Relaxed structures: Co11Si5

In Co11Si5, a fraction x of the Si atoms was replaced by Pb. Every composition used one cell of 16 atoms with 5 of these sites, and the atoms and the lattice relaxed.

Co11Si5 (Pm-3m), spin-polarized, relaxed in PBEsol (VASP):
{"group": "Pm-3m", "cell": {"a": 5.497}, "sites": [["Co", "3c", 0, 0.5, 0.5], ["Co", "8g", 0.244, 0.244, 0.244], ["Si", "1a", 0, 0, 0], ["Si", "1b", 0.5, 0.5, 0.5], ["Si", "3d", 0, 0, 0.5]]}

Co11Si5 (Pm-3m), spin-polarized, relaxed in LDA (our DFT code):
{"group": "Pm-3m", "cell": {"a": 5.445}, "sites": [["Co", "3c", 0, 0.5, 0.5], ["Co", "8g", 0.2433, 0.2433, 0.2433], ["Si", "1a", 0, 0, 0], ["Si", "1b", 0.5, 0.5, 0.5], ["Si", "3d", 0, 0, 0.5]]}

Co11PbSi4 (Pm-3m), spin-polarized, relaxed in LDA (our DFT code):
{"group": "Pm-3m", "cell": {"a": 5.574}, "sites": [["Co", "3c", 0, 0.5, 0.5], ["Co", "8g", 0.2621, 0.2621, 0.2621], ["Pb", "1a", 0, 0, 0], ["Si", "1b", 0.5, 0.5, 0.5], ["Si", "3d", 0, 0, 0.5]]}

Co11PbSi4 (Pm-3m), spin-polarized, relaxed in r2SCAN (our DFT code) (doubtful):
{"group": "Pm-3m", "cell": {"a": 5.686}, "sites": [["Co", "3c", 0, 0.5, 0.5], ["Co", "8g", 0.2597, 0.2597, 0.2597], ["Pb", "1a", 0, 0, 0], ["Si", "1b", 0.5, 0.5, 0.5], ["Si", "3d", 0, 0, 0.5]]}

Co11Pb3Si2 (P4/mmm), spin-polarized, relaxed in LDA (our DFT code):
{"group": "P4/mmm", "cell": {"a": 6.03, "c": 5.339}, "sites": [["Co", "1c", 0.5, 0.5, 0], ["Co", "2e", 0, 0.5, 0.5], ["Co", "8r", 0.2197, 0.2197, 0.2622], ["Pb", "1d", 0.5, 0.5, 0.5], ["Pb", "2f", 0, 0.5, 0], ["Si", "1a", 0, 0, 0], ["Si", "1b", 0, 0, 0.5]]}

Co11Pb3Si2 (P4/mmm), spin-polarized, relaxed in r2SCAN (our DFT code) (doubtful):
{"group": "P4/mmm", "cell": {"a": 6.036, "c": 5.742}, "sites": [["Co", "1c", 0.5, 0.5, 0], ["Co", "2e", 0, 0.5, 0.5], ["Co", "8r", 0.2238, 0.2238, 0.2638], ["Pb", "1d", 0.5, 0.5, 0.5], ["Pb", "2f", 0, 0.5, 0], ["Si", "1a", 0, 0, 0], ["Si", "1b", 0, 0, 0.5]]}

Co11Pb4Si (Pm-3m), spin-polarized, unstable to distortion according to a learned potential, relaxed in LDA (our DFT code):
{"group": "Pm-3m", "cell": {"a": 5.902}, "sites": [["Co", "3c", 0, 0.5, 0.5], ["Co", "8g", 0.2413, 0.2413, 0.2413], ["Pb", "1b", 0.5, 0.5, 0.5], ["Pb", "3d", 0, 0, 0.5], ["Si", "1a", 0, 0, 0]]}

Co11Pb4Si (Pm-3m), spin-polarized, unstable to distortion according to a learned potential, relaxed in r2SCAN (our DFT code) (doubtful):
{"group": "Pm-3m", "cell": {"a": 6.06}, "sites": [["Co", "3c", 0, 0.5, 0.5], ["Co", "8g", 0.2446, 0.2446, 0.2446], ["Pb", "1b", 0.5, 0.5, 0.5], ["Pb", "3d", 0, 0, 0.5], ["Si", "1a", 0, 0, 0]]}

Co11Pb5 (Pm-3m), spin-polarized, unstable to distortion according to a learned potential, relaxed in LDA (our DFT code):
{"group": "Pm-3m", "cell": {"a": 6.026}, "sites": [["Co", "3c", 0, 0.5, 0.5], ["Co", "8g", 0.2594, 0.2594, 0.2594], ["Pb", "1a", 0, 0, 0], ["Pb", "1b", 0.5, 0.5, 0.5], ["Pb", "3d", 0, 0, 0.5]]}

Co11Pb5 (Pm-3m), spin-polarized, unstable to distortion according to a learned potential, relaxed in r2SCAN (our DFT code):
{"group": "Pm-3m", "cell": {"a": 6.198}, "sites": [["Co", "3c", 0, 0.5, 0.5], ["Co", "8g", 0.2605, 0.2605, 0.2605], ["Pb", "1a", 0, 0, 0], ["Pb", "1b", 0.5, 0.5, 0.5], ["Pb", "3d", 0, 0, 0.5]]}
